Relaxed structures: MoReTe4

In MoReTe4, every Te atom was replaced by S or Se. Each began in the structure of MoReTe4, and the atoms and the lattice relaxed within its symmetry.

MoReSe4 (Cm), held on the lattice of MoReTe4, spin-polarized, relaxed in PBE+D3(BJ) (VASP):
{"group": "Cm", "cell": {"a": 14.217, "b": 3.397, "c": 6.164, "beta": 99.83}, "sites": [["Mo", "2a", 0.0002, 0.5, 0.8196], ["Re", "2a", 0.0002, 0, 0.3501], ["Se", "2a", 0.1095, 0.5, 0.2108], ["Se", "2a", 0.117, 0, 0.7102], ["Se", "2a", 0.3834, 0.5, 0.6184], ["Se", "2a", 0.3907, 0, 0.1246]]}
